Relaxed structures: GaAlO3

In GaAlO3, one Al atom in 8 was replaced by Ge, Zr or Ce. All runs used one cell of 40 atoms, in which the atoms and the lattice relaxed.

Ge substituting for Al in GaAlO3 (R32), 1 in 8, relaxed in PBEsol:
{"group": "R3", "cell": {"a": 9.85, "c": 13.311}, "sites": [["Al", "3a", 0, 0, 0.1044], ["Al", "9b", 0.0042, 0.501, 0.1017], ["Al", "9b", 0.1666, 0.8327, 0.2296], ["Ga", "3a", 0, 0, 0.3962], ["Ga", "3a", 0, 0, 0.6049], ["Ga", "9b", 0.1658, 0.8322, 0.7277], ["Ga", "9b", 0.1683, 0.3377, 0.9379], ["Ge", "3a", 0, 0, 0.8913], ["O", "9b", 0.001, 0.6473, 0.9987], ["O", "9b", 0.0017, 0.3422, 0.5017], ["O", "9b", 0.0037, 0.1525, 0.0038], ["O", "9b", 0.0096, 0.8225, 0.831], ["O", "9b", 0.0209, 0.1862, 0.3339], ["O", "9b", 0.1574, 0.1564, 0.4999], ["O", "9b", 0.1675, 0.4804, 0.3343], ["O", "9b", 0.1677, 0.6744, 0.8342]]}

Ge substituting for Al in GaAlO3 (R32), 1 in 8, relaxed in r2SCAN:
{"group": "R3", "cell": {"a": 9.821, "c": 13.294}, "sites": [["Al", "3a", 0, 0, 0.1041], ["Al", "9b", 0.0045, 0.5012, 0.1015], ["Al", "9b", 0.1664, 0.8327, 0.2298], ["Ga", "3a", 0, 0, 0.3964], ["Ga", "3a", 0, 0, 0.6048], ["Ga", "9b", 0.1656, 0.832, 0.7278], ["Ga", "9b", 0.1681, 0.3376, 0.9377], ["Ge", "3a", 0, 0, 0.8907], ["O", "9b", 0.0012, 0.6478, 0.9985], ["O", "9b", 0.0018, 0.3419, 0.5019], ["O", "9b", 0.0036, 0.1532, 0.004], ["O", "9b", 0.0095, 0.8214, 0.8307], ["O", "9b", 0.0205, 0.1859, 0.3341], ["O", "9b", 0.1576, 0.1564, 0.4999], ["O", "9b", 0.1676, 0.4809, 0.3345], ["O", "9b", 0.1679, 0.6741, 0.8343]]}

Zr substituting for Al in GaAlO3 (R32), 1 in 8, relaxed in PBEsol:
{"group": "R3", "cell": {"a": 9.937, "c": 13.365}, "sites": [["Al", "3a", 0, 0, 0.1065], ["Al", "9b", 0.0073, 0.503, 0.1008], ["Al", "9b", 0.1675, 0.335, 0.229], ["Ga", "3a", 0, 0, 0.3976], ["Ga", "3a", 0, 0, 0.606], ["Ga", "9b", 0.1674, 0.8316, 0.7271], ["Ga", "9b", 0.172, 0.3441, 0.9405], ["O", "9b", 0, 0.6459, 0.9985], ["O", "9b", 0.0025, 0.3429, 0.5016], ["O", "9b", 0.0063, 0.1537, 0.0041], ["O", "9b", 0.0069, 0.8159, 0.8304], ["O", "9b", 0.0236, 0.1862, 0.3339], ["O", "9b", 0.1576, 0.1555, 0.4996], ["O", "9b", 0.1667, 0.4799, 0.335], ["O", "9b", 0.1679, 0.6739, 0.8342], ["Zr", "3a", 0, 0, 0.886]]}

Zr substituting for Al in GaAlO3 (R32), 1 in 8, relaxed in r2SCAN:
{"group": "R3", "cell": {"a": 9.909, "c": 13.338}, "sites": [["Al", "3a", 0, 0, 0.1058], ["Al", "9b", 0.0076, 0.5034, 0.1008], ["Al", "9b", 0.1673, 0.8326, 0.2293], ["Ga", "3a", 0, 0, 0.3979], ["Ga", "3a", 0, 0, 0.6062], ["Ga", "9b", 0.1667, 0.8312, 0.7272], ["Ga", "9b", 0.172, 0.3442, 0.9399], ["O", "9b", 0.0007, 0.6465, 0.9983], ["O", "9b", 0.0026, 0.3425, 0.5019], ["O", "9b", 0.0058, 0.1549, 0.004], ["O", "9b", 0.0077, 0.8141, 0.8303], ["O", "9b", 0.023, 0.1857, 0.3342], ["O", "9b", 0.1577, 0.1553, 0.4997], ["O", "9b", 0.167, 0.4803, 0.3353], ["O", "9b", 0.1683, 0.6732, 0.8341], ["Zr", "3a", 0, 0, 0.8855]]}

Ce substituting for Al in GaAlO3 (R32), 1 in 8, spin-polarized, relaxed in PBEsol:
{"group": "R3", "cell": {"a": 9.98, "c": 13.279}, "sites": [["Al", "3a", 0, 0, 0.0989], ["Al", "9b", 0.0039, 0.5048, 0.8945], ["Al", "9b", 0.0126, 0.5058, 0.1026], ["Ce", "3a", 0, 0, 0.858], ["Ga", "3a", 0, 0, 0.3957], ["Ga", "3a", 0, 0, 0.6049], ["Ga", "9b", 0.1641, 0.8239, 0.726], ["Ga", "9b", 0.1682, 0.3409, 0.9388], ["O", "9b", 0.0028, 0.3393, 0.5058], ["O", "9b", 0.0041, 0.1557, 0.0036], ["O", "9b", 0.0057, 0.6463, 0.9972], ["O", "9b", 0.0101, 0.7914, 0.8312], ["O", "9b", 0.0216, 0.1859, 0.3349], ["O", "9b", 0.1558, 0.1501, 0.5015], ["O", "9b", 0.1659, 0.1604, 0.1662], ["O", "9b", 0.1713, 0.4874, 0.3452]]}

Ce substituting for Al in GaAlO3 (R32), 1 in 8, spin-polarized, relaxed in r2SCAN:
{"group": "R3", "cell": {"a": 9.953, "c": 13.286}, "sites": [["Al", "3a", 0, 0, 0.0994], ["Al", "9b", 0.0039, 0.5048, 0.8947], ["Al", "9b", 0.0129, 0.5062, 0.1023], ["Ce", "3a", 0, 0, 0.8583], ["Ga", "3a", 0, 0, 0.3962], ["Ga", "3a", 0, 0, 0.6047], ["Ga", "9b", 0.1635, 0.8234, 0.7258], ["Ga", "9b", 0.1682, 0.3413, 0.9383], ["O", "9b", 0.0024, 0.3299, 0.8397], ["O", "9b", 0.0044, 0.1572, 0.0047], ["O", "9b", 0.0061, 0.647, 0.9966], ["O", "9b", 0.0106, 0.7904, 0.8302], ["O", "9b", 0.0212, 0.1855, 0.3353], ["O", "9b", 0.156, 0.1501, 0.5015], ["O", "9b", 0.165, 0.1603, 0.1666], ["O", "9b", 0.1712, 0.4877, 0.3449]]}
